Relaxed structures: TiAuZnGa

In TiAuZnGa, every Ga atom was replaced by Al, Si or Sn. Each began in the structure of TiAuZnGa, and the atoms and the lattice relaxed within its symmetry.

TiAuZnGa (Pmmm), relaxed in SG4 (VASP):
{"group": "Pmmm", "cell": {"a": 3.867, "b": 3.9, "c": 4.069}, "sites": [["Au", "1g", 0, 0.5, 0.5], ["Ga", "1f", 0.5, 0.5, 0], ["Ti", "1a", 0, 0, 0], ["Zn", "1d", 0.5, 0, 0.5]]}

TiAuZnGa (Pmmm), relaxed in optB86b-vdW (VASP):
{"group": "Pmmm", "cell": {"a": 3.897, "b": 3.918, "c": 4.111}, "sites": [["Au", "1g", 0, 0.5, 0.5], ["Ga", "1f", 0.5, 0.5, 0], ["Ti", "1a", 0, 0, 0], ["Zn", "1d", 0.5, 0, 0.5]]}

TiAuZnGa (Pmmm), relaxed in vdW-DF (SIESTA):
{"group": "Pmmm", "cell": {"a": 3.941, "b": 4.042, "c": 4.292}, "sites": [["Au", "1d", 0.5, 0, 0.5], ["Ga", "1f", 0.5, 0.5, 0], ["Ti", "1a", 0, 0, 0], ["Zn", "1g", 0, 0.5, 0.5]]}

TiAuZnAl (Pmmm), relaxed in PBEsol (our DFT code):
{"group": "Pmmm", "cell": {"a": 3.856, "b": 3.986, "c": 3.993}, "sites": [["Al", "1d", 0.5, 0, 0.5], ["Au", "1g", 0, 0.5, 0.5], ["Ti", "1a", 0, 0, 0], ["Zn", "1f", 0.5, 0.5, 0]]}

TiAuZnAl (Pmmm), relaxed in SG4 (VASP):
{"group": "Pmmm", "cell": {"a": 3.856, "b": 3.986, "c": 3.993}, "sites": [["Al", "1d", 0.5, 0, 0.5], ["Au", "1g", 0, 0.5, 0.5], ["Ti", "1a", 0, 0, 0], ["Zn", "1f", 0.5, 0.5, 0]]}

TiAuZnAl (Pmmm), relaxed in r2SCAN+SOC (our DFT code):
{"group": "Pmmm", "cell": {"a": 3.882, "b": 3.996, "c": 4.0}, "sites": [["Al", "1d", 0.5, 0, 0.5], ["Au", "1g", 0, 0.5, 0.5], ["Ti", "1a", 0, 0, 0], ["Zn", "1f", 0.5, 0.5, 0]]}

TiAuZnAl (Pmmm), relaxed in HSE06 (our DFT code):
{"group": "Pmmm", "cell": {"a": 3.884, "b": 4.007, "c": 4.032}, "sites": [["Al", "1f", 0.5, 0.5, 0], ["Au", "1g", 0, 0.5, 0.5], ["Ti", "1a", 0, 0, 0], ["Zn", "1d", 0.5, 0, 0.5]]}

TiAuZnSi (Pmmm), relaxed in PBEsol (our DFT code):
{"group": "Pmmm", "cell": {"a": 3.71, "b": 3.812, "c": 4.206}, "sites": [["Au", "1g", 0, 0.5, 0.5], ["Si", "1f", 0.5, 0.5, 0], ["Ti", "1a", 0, 0, 0], ["Zn", "1d", 0.5, 0, 0.5]]}

TiAuZnSi (Pmmm), relaxed in SG4 (VASP):
{"group": "Pmmm", "cell": {"a": 3.709, "b": 3.818, "c": 4.193}, "sites": [["Au", "1g", 0, 0.5, 0.5], ["Si", "1f", 0.5, 0.5, 0], ["Ti", "1a", 0, 0, 0], ["Zn", "1d", 0.5, 0, 0.5]]}

TiAuZnSi (Pmmm), relaxed in r2SCAN+SOC (our DFT code):
{"group": "Pmmm", "cell": {"a": 3.736, "b": 3.815, "c": 4.232}, "sites": [["Au", "1g", 0, 0.5, 0.5], ["Si", "1f", 0.5, 0.5, 0], ["Ti", "1a", 0, 0, 0], ["Zn", "1d", 0.5, 0, 0.5]]}

TiAuZnSi (Pmmm), relaxed in HSE06 (our DFT code):
{"group": "Pmmm", "cell": {"a": 3.739, "b": 3.797, "c": 4.289}, "sites": [["Au", "1g", 0, 0.5, 0.5], ["Si", "1f", 0.5, 0.5, 0], ["Ti", "1a", 0, 0, 0], ["Zn", "1d", 0.5, 0, 0.5]]}

TiAuZnSn (Pmmm), relaxed in PBEsol (our DFT code):
{"group": "Pmmm", "cell": {"a": 3.975, "b": 4.019, "c": 4.272}, "sites": [["Au", "1g", 0, 0.5, 0.5], ["Sn", "1f", 0.5, 0.5, 0], ["Ti", "1a", 0, 0, 0], ["Zn", "1d", 0.5, 0, 0.5]]}

TiAuZnSn (Pmmm), relaxed in SG4 (VASP):
{"group": "Pmmm", "cell": {"a": 3.976, "b": 4.024, "c": 4.261}, "sites": [["Au", "1g", 0, 0.5, 0.5], ["Sn", "1f", 0.5, 0.5, 0], ["Ti", "1a", 0, 0, 0], ["Zn", "1d", 0.5, 0, 0.5]]}

TiAuZnSn (Pmmm), relaxed in optB86b-vdW (VASP):
{"group": "Pmmm", "cell": {"a": 4.002, "b": 4.044, "c": 4.32}, "sites": [["Au", "1g", 0, 0.5, 0.5], ["Sn", "1f", 0.5, 0.5, 0], ["Ti", "1a", 0, 0, 0], ["Zn", "1d", 0.5, 0, 0.5]]}

TiAuZnSn (Pmmm), relaxed in r2SCAN+SOC (our DFT code):
{"group": "Pmmm", "cell": {"a": 4.008, "b": 4.038, "c": 4.286}, "sites": [["Au", "1g", 0, 0.5, 0.5], ["Sn", "1f", 0.5, 0.5, 0], ["Ti", "1a", 0, 0, 0], ["Zn", "1d", 0.5, 0, 0.5]]}

TiAuZnSn (Pmmm), relaxed in HSE06 (our DFT code):
{"group": "Pmmm", "cell": {"a": 3.989, "b": 4.031, "c": 4.348}, "sites": [["Au", "1g", 0, 0.5, 0.5], ["Sn", "1f", 0.5, 0.5, 0], ["Ti", "1a", 0, 0, 0], ["Zn", "1d", 0.5, 0, 0.5]]}

TiAuZnSn (Pmmm), relaxed in vdW-DF (SIESTA):
{"group": "Pmmm", "cell": {"a": 4.102, "b": 4.119, "c": 4.495}, "sites": [["Au", "1d", 0.5, 0, 0.5], ["Sn", "1f", 0.5, 0.5, 0], ["Ti", "1a", 0, 0, 0], ["Zn", "1g", 0, 0.5, 0.5]]}

TiAuZnAl (Pmmm), held on the lattice of TiAuZnGa, relaxed in r2SCAN (our DFT code):
{"group": "Pmmm", "cell": {"a": 3.894, "b": 3.91, "c": 4.106}, "sites": [["Al", "1f", 0.5, 0.5, 0], ["Au", "1g", 0, 0.5, 0.5], ["Ti", "1a", 0, 0, 0], ["Zn", "1d", 0.5, 0, 0.5]]}

TiAuZnAl (Pmmm), held on the lattice of TiAuZnGa, relaxed in PBEsol (our DFT code):
{"group": "Pmmm", "cell": {"a": 3.867, "b": 3.896, "c": 4.074}, "sites": [["Al", "1f", 0.5, 0.5, 0], ["Au", "1g", 0, 0.5, 0.5], ["Ti", "1a", 0, 0, 0], ["Zn", "1d", 0.5, 0, 0.5]]}

TiAuZnAl (Pmmm), held on the lattice of TiAuZnGa, relaxed in SG4 (VASP):
{"group": "Pmmm", "cell": {"a": 3.867, "b": 3.9, "c": 4.069}, "sites": [["Al", "1f", 0.5, 0.5, 0], ["Au", "1g", 0, 0.5, 0.5], ["Ti", "1a", 0, 0, 0], ["Zn", "1d", 0.5, 0, 0.5]]}

TiAuZnAl (Pmmm), held on the lattice of TiAuZnGa, relaxed in r2SCAN+SOC (our DFT code):
{"group": "Pmmm", "cell": {"a": 3.897, "b": 3.906, "c": 4.089}, "sites": [["Al", "1f", 0.5, 0.5, 0], ["Au", "1g", 0, 0.5, 0.5], ["Ti", "1a", 0, 0, 0], ["Zn", "1d", 0.5, 0, 0.5]]}

TiAuZnAl (Pmmm), held on the lattice of TiAuZnGa, relaxed in HSE06 (our DFT code):
{"group": "Pmmm", "cell": {"a": 3.908, "b": 3.915, "c": 4.122}, "sites": [["Al", "1f", 0.5, 0.5, 0], ["Au", "1g", 0, 0.5, 0.5], ["Ti", "1a", 0, 0, 0], ["Zn", "1d", 0.5, 0, 0.5]]}
